Relaxed structures: W3S5Se

A uniaxial stress strained a sheet of W3S5Se along a shortest lattice vector. Positive strain is tensile. The atoms and the rest of the lattice relaxed, so that the only stress is the imposed one.

A sheet of W3S5Se, relaxed in r2SCAN (VASP):
9
Lattice="-1.6022 -8.3187 0 3.2044 0 0 0 0 16.3151" pbc="T T F"
S 1.602 -6.489 6.519
S 0 -3.707 6.511
S 1.602 -0.938 6.562
W 0 -7.389 8.086
W 1.602 -4.636 8.061
W 0 -1.882 8.092
S 1.602 -6.459 9.627
S 0 -3.737 9.621
Se 1.602 -0.937 9.807

A sheet of W3S5Se, +0.75% uniaxial strain along a shortest lattice vector, relaxed in r2SCAN (VASP):
9
Lattice="-1.6143 -8.3044 0 3.2286 0 0 0 0 16.3151" pbc="T T F"
S 1.614 -6.479 6.522
S 0 -3.702 6.514
S 1.614 -0.937 6.566
W 0 -7.374 8.086
W 1.614 -4.626 8.061
W 0 -1.877 8.092
S 1.614 -6.449 9.624
S 0 -3.732 9.618
Se 1.614 -0.936 9.804

A sheet of W3S5Se, +0.75% uniaxial strain along a shortest lattice vector, relaxed in PBEsol (GPAW):
9
Lattice="-1.595 -8.2062 0 3.19 0 0 0 0 16.3151" pbc="T T F"
S 1.595 -6.403 6.514
S 0 -3.658 6.507
S 1.595 -0.926 6.554
W 0 -7.289 8.086
W 1.595 -4.571 8.062
W 0 -1.853 8.09
S 1.595 -6.375 9.634
S 0 -3.686 9.628
Se 1.595 -0.925 9.812

A sheet of W3S5Se, +1.5% uniaxial strain along a shortest lattice vector, relaxed in r2SCAN (VASP):
9
Lattice="-1.6263 -8.29 0 3.2526 0 0 0 0 16.3151" pbc="T T F"
S 1.626 -6.469 6.525
S 0 -3.697 6.517
S 1.626 -0.936 6.569
W 0 -7.359 8.087
W 1.626 -4.616 8.061
W 0 -1.872 8.092
S 1.626 -6.439 9.621
S 0 -3.727 9.615
Se 1.626 -0.935 9.801

A sheet of W3S5Se, +1.5% uniaxial strain along a shortest lattice vector, relaxed in PBEsol (GPAW):
9
Lattice="-1.6069 -8.1933 0 3.2137 0 0 0 0 16.3151" pbc="T T F"
S 1.607 -6.394 6.518
S 0 -3.653 6.51
S 1.607 -0.926 6.557
W 0 -7.275 8.086
W 1.607 -4.562 8.062
W 0 -1.848 8.09
S 1.607 -6.365 9.63
S 0 -3.682 9.624
Se 1.607 -0.924 9.809

A sheet of W3S5Se, +2.25% uniaxial strain along a shortest lattice vector, relaxed in r2SCAN (VASP):
9
Lattice="-1.6383 -8.2752 0 3.2766 0 0 0 0 16.3151" pbc="T T F"
S 1.638 -6.458 6.528
S 0 -3.691 6.52
S 1.638 -0.935 6.572
W 0 -7.344 8.087
W 1.638 -4.606 8.061
W 0 -1.867 8.092
S 1.638 -6.428 9.618
S 0 -3.721 9.611
Se 1.638 -0.934 9.798

A sheet of W3S5Se, +2.25% uniaxial strain along a shortest lattice vector, relaxed in PBEsol (GPAW):
9
Lattice="-1.6187 -8.18 0 3.2375 0 0 0 0 16.3151" pbc="T T F"
S 1.619 -6.385 6.521
S 0 -3.648 6.513
S 1.619 -0.925 6.561
W 0 -7.261 8.086
W 1.619 -4.552 8.062
W 0 -1.843 8.09
S 1.619 -6.356 9.627
S 0 -3.677 9.621
Se 1.619 -0.924 9.805

A sheet of W3S5Se, +2.25% uniaxial strain along a shortest lattice vector, other dimensions held, relaxed in r2SCAN (VASP):
9
Lattice="-1.6383 -8.3189 0 3.2766 0 0 0 0 16.3151" pbc="T T F"
S 1.638 -6.491 6.531
S 0 -3.71 6.523
S 1.638 -0.94 6.575
W 0 -7.383 8.087
W 1.638 -4.632 8.061
W 0 -1.878 8.092
S 1.638 -6.461 9.615
S 0 -3.74 9.609
Se 1.638 -0.939 9.794

A sheet of W3S5Se, +2.25% uniaxial strain along a shortest lattice vector, other dimensions held, relaxed in PBEsol (GPAW):
9
Lattice="-1.6187 -8.2189 0 3.2375 0 0 0 0 16.3151" pbc="T T F"
S 1.619 -6.414 6.524
S 0 -3.666 6.516
S 1.619 -0.929 6.564
W 0 -7.296 8.086
W 1.619 -4.575 8.063
W 0 -1.853 8.09
S 1.619 -6.386 9.624
S 0 -3.694 9.618
Se 1.619 -0.927 9.802
